Relaxed structures: LiSc2BiO6

The amount of Sb in LiSc2BiO6 was varied, by putting it in place of one Bi atom in cells of 70 and 40 atoms. In each cell the atoms and the lattice relaxed.

LiSc2BiO6 (R3), relaxed in HSE06:
{"group": "R3", "cell": {"a": 5.36, "c": 14.565}, "sites": [["Bi", "3a", 0, 0, 0.4815], ["Li", "3a", 0, 0, 0.0076], ["O", "9b", 0.0017, 0.3147, 0.8766], ["O", "9b", 0.0189, 0.7171, 0.3822], ["Sc", "3a", 0, 0, 0.2777], ["Sc", "3a", 0, 0, 0.7784]]}

LiSc2BiO6 (R3), relaxed in PBEsol:
{"group": "R3", "cell": {"a": 5.365, "c": 14.475}, "sites": [["Bi", "3a", 0, 0, 0.5165], ["Li", "3a", 0, 0, 0.9997], ["O", "9b", 0.0286, 0.3572, 0.7877], ["O", "9b", 0.0493, 0.6861, 0.2849], ["Sc", "3a", 0, 0, 0.2228], ["Sc", "3a", 0, 0, 0.7217]]}

LiSc2BiO6 (R3), relaxed in r2SCAN+D3(BJ):
{"group": "R3", "cell": {"a": 5.354, "c": 14.451}, "sites": [["Bi", "3a", 0, 0, 0.4832], ["Li", "3a", 0, 0, 0], ["O", "9b", 0.0021, 0.3093, 0.879], ["O", "9b", 0.0159, 0.7137, 0.3821], ["Sc", "3a", 0, 0, 0.2781], ["Sc", "3a", 0, 0, 0.7771]]}

LiSc2BiO6 (R3), relaxed in HISS:
{"group": "R3", "cell": {"a": 5.338, "c": 14.501}, "sites": [["Bi", "3a", 0, 0, 0.5188], ["Li", "3a", 0, 0, 0.9922], ["O", "9b", 0.0007, 0.3158, 0.1239], ["O", "9b", 0.0511, 0.6845, 0.284], ["Sc", "3a", 0, 0, 0.2212], ["Sc", "3a", 0, 0, 0.7223]]}

Sb substituting for Bi in LiSc2BiO6 (R3), 14.3% Sb, relaxed in r2SCAN:
{"group": "R3", "cell": {"a": 14.18, "c": 14.515}, "sites": [["Bi", "9b", 0.0479, 0.8094, 0.1842], ["Bi", "9b", 0.1424, 0.428, 0.5169], ["Li", "3a", 0, 0, 0.999], ["Li", "9b", 0.047, 0.8088, 0.6655], ["Li", "9b", 0.142, 0.4262, 0.9962], ["O", "9b", 0.0122, 0.3414, 0.1205], ["O", "9b", 0.017, 0.6674, 0.9517], ["O", "9b", 0.0325, 0.4601, 0.2844], ["O", "9b", 0.0406, 0.1376, 0.4592], ["O", "9b", 0.0434, 0.1327, 0.1214], ["O", "9b", 0.0466, 0.4915, 0.9516], ["O", "9b", 0.0581, 0.1494, 0.7875], ["O", "9b", 0.0636, 0.4765, 0.6174], ["O", "9b", 0.1236, 0.078, 0.6153], ["O", "9b", 0.1369, 0.7663, 0.7881], ["O", "9b", 0.1379, 0.7523, 0.4548], ["O", "9b", 0.1425, 0.1108, 0.2844], ["O", "9b", 0.1537, 0.7684, 0.1213], ["O", "9b", 0.1594, 0.0958, 0.951], ["Sb", "3a", 0, 0, 0.5232], ["Sc", "3a", 0, 0, 0.2227], ["Sc", "3a", 0, 0, 0.7226], ["Sc", "9b", 0.0473, 0.809, 0.889], ["Sc", "9b", 0.0474, 0.8133, 0.3898], ["Sc", "9b", 0.1425, 0.4283, 0.7218], ["Sc", "9b", 0.1448, 0.4307, 0.2218]]}

Sb substituting for Bi in LiSc2BiO6 (R3), 14.3% Sb, relaxed in r2SCAN+D3(BJ):
{"group": "R3", "cell": {"a": 14.129, "c": 14.43}, "sites": [["Bi", "9b", 0.0479, 0.8093, 0.1838], ["Bi", "9b", 0.1424, 0.4279, 0.5165], ["Li", "3a", 0, 0, 0.0002], ["Li", "9b", 0.047, 0.8089, 0.6666], ["Li", "9b", 0.1421, 0.4264, 0.9972], ["O", "9b", 0.0128, 0.3419, 0.1201], ["O", "9b", 0.0159, 0.6667, 0.9518], ["O", "9b", 0.0328, 0.461, 0.2844], ["O", "9b", 0.04, 0.1376, 0.4585], ["O", "9b", 0.0433, 0.1322, 0.121], ["O", "9b", 0.0473, 0.4911, 0.9517], ["O", "9b", 0.0586, 0.1498, 0.7872], ["O", "9b", 0.0628, 0.4759, 0.6174], ["O", "9b", 0.1235, 0.0788, 0.6155], ["O", "9b", 0.1366, 0.7665, 0.7877], ["O", "9b", 0.1378, 0.7518, 0.4543], ["O", "9b", 0.1431, 0.1105, 0.2844], ["O", "9b", 0.1541, 0.7687, 0.1207], ["O", "9b", 0.1584, 0.095, 0.951], ["Sb", "3a", 0, 0, 0.5227], ["Sc", "3a", 0, 0, 0.2231], ["Sc", "3a", 0, 0, 0.723], ["Sc", "9b", 0.0473, 0.809, 0.8895], ["Sc", "9b", 0.0476, 0.8134, 0.3898], ["Sc", "9b", 0.1425, 0.4283, 0.7219], ["Sc", "9b", 0.1449, 0.4308, 0.2221]]}

Sb substituting for Bi in LiSc2BiO6 (R3), 25% Sb, relaxed in HSE06:
{"group": "R3", "cell": {"a": 10.676, "c": 14.535}, "sites": [["Bi", "9b", 0.0002, 0.4997, 0.5187], ["Li", "3a", 0, 0, 0.9945], ["Li", "9b", 0.1669, 0.3364, 0.3228], ["O", "9b", 0.0002, 0.3444, 0.1224], ["O", "9b", 0.0022, 0.8431, 0.1234], ["O", "9b", 0.006, 0.8412, 0.4606], ["O", "9b", 0.0076, 0.1464, 0.6156], ["O", "9b", 0.0079, 0.6507, 0.6182], ["O", "9b", 0.015, 0.1926, 0.9511], ["O", "9b", 0.1665, 0.6781, 0.4559], ["O", "9b", 0.1747, 0.4847, 0.9508], ["Sb", "3a", 0, 0, 0.5238], ["Sc", "3a", 0, 0, 0.2214], ["Sc", "3a", 0, 0, 0.7233], ["Sc", "9b", 0.0026, 0.5019, 0.2209], ["Sc", "9b", 0.1689, 0.8305, 0.0565]]}

Sb substituting for Bi in LiSc2BiO6 (R3), 25% Sb, relaxed in PBEsol:
{"group": "R3", "cell": {"a": 10.682, "c": 14.441}, "sites": [["Bi", "9b", 0.0001, 0.4996, 0.5166], ["Li", "3a", 0, 0, 0.001], ["Li", "9b", 0.1663, 0.3366, 0.3303], ["O", "9b", 0.0016, 0.3486, 0.1198], ["O", "9b", 0.0039, 0.8472, 0.1211], ["O", "9b", 0.0075, 0.1469, 0.6158], ["O", "9b", 0.008, 0.6514, 0.6187], ["O", "9b", 0.0082, 0.8407, 0.4583], ["O", "9b", 0.0141, 0.1921, 0.9516], ["O", "9b", 0.1679, 0.6822, 0.4535], ["O", "9b", 0.1747, 0.4854, 0.9511], ["Sb", "3a", 0, 0, 0.5222], ["Sc", "3a", 0, 0, 0.2226], ["Sc", "3a", 0, 0, 0.7229], ["Sc", "9b", 0.0026, 0.5019, 0.2221], ["Sc", "9b", 0.1687, 0.8302, 0.0559]]}

Sb substituting for Bi in LiSc2BiO6 (R3), 25% Sb, relaxed in r2SCAN:
{"group": "R3", "cell": {"a": 10.699, "c": 14.499}, "sites": [["Bi", "9b", 0.0001, 0.4996, 0.5173], ["Li", "3a", 0, 0, 0.9997], ["Li", "9b", 0.1665, 0.3368, 0.329], ["O", "9b", 0.0006, 0.3468, 0.1204], ["O", "9b", 0.0028, 0.8454, 0.1217], ["O", "9b", 0.0069, 0.1463, 0.6154], ["O", "9b", 0.0073, 0.651, 0.6183], ["O", "9b", 0.0075, 0.8417, 0.4591], ["O", "9b", 0.0146, 0.1918, 0.9511], ["O", "9b", 0.1669, 0.6804, 0.454], ["O", "9b", 0.1741, 0.485, 0.9508], ["Sb", "3a", 0, 0, 0.5229], ["Sc", "3a", 0, 0, 0.2223], ["Sc", "3a", 0, 0, 0.7231], ["Sc", "9b", 0.0027, 0.502, 0.2217], ["Sc", "9b", 0.1688, 0.8301, 0.0562]]}

Sb substituting for Bi in LiSc2BiO6 (R3), 25% Sb, relaxed in r2SCAN+D3(BJ):
{"group": "R3", "cell": {"a": 10.66, "c": 14.413}, "sites": [["Bi", "9b", 0.0001, 0.4995, 0.5169], ["Li", "3a", 0, 0, 0.0013], ["Li", "9b", 0.1664, 0.3367, 0.3308], ["O", "9b", 0.0002, 0.3474, 0.1197], ["O", "9b", 0.0026, 0.846, 0.1211], ["O", "9b", 0.0058, 0.1461, 0.6154], ["O", "9b", 0.0062, 0.6508, 0.6183], ["O", "9b", 0.0085, 0.8421, 0.4583], ["O", "9b", 0.0147, 0.1909, 0.9512], ["O", "9b", 0.1665, 0.681, 0.4534], ["O", "9b", 0.1729, 0.4848, 0.9508], ["Sb", "3a", 0, 0, 0.5225], ["Sc", "3a", 0, 0, 0.2228], ["Sc", "3a", 0, 0, 0.7232], ["Sc", "9b", 0.0026, 0.502, 0.2222], ["Sc", "9b", 0.1687, 0.8301, 0.0562]]}

Sb substituting for Bi in LiSc2BiO6 (R3), 25% Sb, relaxed in HISS:
{"group": "R3", "cell": {"a": 10.634, "c": 14.473}, "sites": [["Bi", "9b", 0.0002, 0.4997, 0.519], ["Li", "3a", 0, 0, 0.994], ["Li", "9b", 0.1669, 0.3363, 0.3228], ["O", "9b", 0.0009, 0.8417, 0.1239], ["O", "9b", 0.0061, 0.842, 0.4609], ["O", "9b", 0.0072, 0.1457, 0.6153], ["O", "9b", 0.0075, 0.6499, 0.6177], ["O", "9b", 0.0106, 0.3344, 0.4562], ["O", "9b", 0.0159, 0.1929, 0.9507], ["O", "9b", 0.1654, 0.6766, 0.4565], ["O", "9b", 0.1743, 0.4839, 0.9504], ["Sb", "3a", 0, 0, 0.5239], ["Sc", "3a", 0, 0, 0.221], ["Sc", "3a", 0, 0, 0.7232], ["Sc", "9b", 0.0026, 0.5018, 0.2205], ["Sc", "9b", 0.1688, 0.8306, 0.0565]]}
